Relaxed structures: Co3Te4

One point defect at a time was put into Co3Te4: Co vacancy (next to 6 Te); Te vacancy (site 2 of 2); Co interstitial. The perfect cell has 28 atoms. Its lattice was held, and the atoms relaxed.

Co3Te4 (R-3m), spin-polarized, relaxed in rVV10:
{"group": "R-3m", "cell": {"a": 3.838, "c": 36.13}, "sites": [["Co", "3a", 0, 0, 0], ["Co", "6c", 0, 0, 0.1558], ["Te", "6c", 0, 0, 0.2963], ["Te", "6c", 0, 0, 0.4524]]}

Co3Te4 (R-3m), spin-polarized, relaxed in r2SCAN+rVV10 (doubtful):
{"group": "R-3m", "cell": {"a": 3.82, "c": 35.107}, "sites": [["Co", "3a", 0, 0, 0], ["Co", "6c", 0, 0, 0.1569], ["Te", "6c", 0, 0, 0.297], ["Te", "6c", 0, 0, 0.4524]]}

A neutral Co vacancy (next to 6 Te) in Co3Te4 (R-3m), 28-atom cell, spin-polarized, relaxed in rVV10:
27
Lattice="-7.6766 0 0 -3.8383 6.6481 0 3.8383 2.216 -12.0433" pbc="T T T"
Te -1.879 3.348 -10.721
Te 1.863 3.353 -10.714
Te -3.841 6.647 -10.68
Te -0.003 6.588 -10.716
Te -3.84 4.439 -7.75
Te -0.001 4.431 -7.758
Te -5.753 7.751 -7.75
Te -1.929 7.75 -7.75
Co -3.842 2.214 -6.455
Co -0.003 2.201 -6.41
Co -5.747 5.546 -6.41
Co -1.934 5.545 -6.41
Co -5.748 3.316 -5.64
Co -1.934 3.315 -5.641
Co -3.84 6.647 -5.595
Co -7.679 6.661 -5.64
Te -5.752 1.111 -4.3
Te -1.928 1.11 -4.3
Te -7.681 4.43 -4.292
Te -3.841 4.423 -4.3
Te -3.841 2.215 -1.37
Te -7.679 2.273 -1.334
Te -9.545 5.508 -1.336
Te -5.803 5.514 -1.329
Co -5.76 3.323 -0.003
Co -1.922 3.323 -0.003
Co -7.679 6.647 -0.003

A neutral Te vacancy (site 2 of 2) in Co3Te4 (R-3m), 28-atom cell, spin-polarized, relaxed in rVV10:
{"group": "R3m", "cell": {"a": 7.677, "c": 36.13}, "sites": [["Co", "3a", 0, 0, 0.3487], ["Co", "3a", 0, 0, 0.4996], ["Co", "3a", 0, 0, 0.6507], ["Co", "9b", 0.0136, 0.5068, 0.3411], ["Co", "9b", 0.1667, 0.3333, 0.8328], ["Co", "9b", 0.1765, 0.353, 0.9912], ["Te", "3a", 0, 0, 0.2026], ["Te", "3a", 0, 0, 0.7965], ["Te", "3a", 0, 0, 0.9641], ["Te", "9b", 0.0002, 0.5001, 0.7956], ["Te", "9b", 0.008, 0.504, 0.9508], ["Te", "9b", 0.1668, 0.3336, 0.5368], ["Te", "9b", 0.1691, 0.3383, 0.3819]]}

A neutral Te vacancy (site 2 of 2) in Co3Te4 (R-3m), 28-atom cell, spin-polarized, relaxed in r2SCAN+rVV10 (doubtful):
{"group": "R3m", "cell": {"a": 7.641, "c": 35.107}, "sites": [["Co", "3a", 0, 0, 0.3493], ["Co", "3a", 0, 0, 0.4999], ["Co", "3a", 0, 0, 0.6459], ["Co", "9b", 0.0008, 0.5004, 0.4995], ["Co", "9b", 0.0239, 0.5119, 0.3395], ["Co", "9b", 0.1788, 0.3577, 0.9932], ["Te", "3a", 0, 0, 0.2014], ["Te", "3a", 0, 0, 0.7973], ["Te", "3a", 0, 0, 0.9666], ["Te", "9b", 0.0094, 0.5047, 0.9498], ["Te", "9b", 0.1667, 0.3335, 0.5362], ["Te", "9b", 0.1671, 0.3341, 0.1298], ["Te", "9b", 0.1679, 0.3358, 0.3827]]}

A neutral Co interstitial in Co3Te4 (R-3m), 28-atom cell, spin-polarized, relaxed in rVV10:
{"group": "R3m", "cell": {"a": 7.677, "c": 36.13}, "sites": [["Co", "3a", 0, 0, 0.0003], ["Co", "3a", 0, 0, 0.1545], ["Co", "3a", 0, 0, 0.8466], ["Co", "3a", 0, 0, 0.9252], ["Co", "9b", 0.0078, 0.5039, 0.9989], ["Co", "9b", 0.1667, 0.3334, 0.489], ["Co", "9b", 0.1692, 0.3384, 0.178], ["Te", "3a", 0, 0, 0.2946], ["Te", "3a", 0, 0, 0.4525], ["Te", "3a", 0, 0, 0.5491], ["Te", "3a", 0, 0, 0.7026], ["Te", "9b", 0.0019, 0.501, 0.2962], ["Te", "9b", 0.1667, 0.3334, 0.7856], ["Te", "9b", 0.1674, 0.3347, 0.8811], ["Te", "9b", 0.1677, 0.3354, 0.0367]]}

A neutral Co interstitial in Co3Te4 (R-3m), 28-atom cell, spin-polarized, relaxed in r2SCAN+rVV10 (doubtful):
{"group": "R3m", "cell": {"a": 7.641, "c": 35.107}, "sites": [["Co", "3a", 0, 0, 0], ["Co", "3a", 0, 0, 0.1543], ["Co", "3a", 0, 0, 0.8504], ["Co", "3a", 0, 0, 0.9238], ["Co", "9b", 0.0039, 0.502, 0.999], ["Co", "9b", 0.1746, 0.3493, 0.1768], ["Co", "9b", 0.1774, 0.3547, 0.4897], ["Te", "3a", 0, 0, 0.2961], ["Te", "3a", 0, 0, 0.4561], ["Te", "3a", 0, 0, 0.5519], ["Te", "3a", 0, 0, 0.7028], ["Te", "9b", 0.0028, 0.5014, 0.2967], ["Te", "9b", 0.1676, 0.3352, 0.036], ["Te", "9b", 0.1718, 0.3436, 0.7838], ["Te", "9b", 0.1723, 0.3446, 0.8804]]}
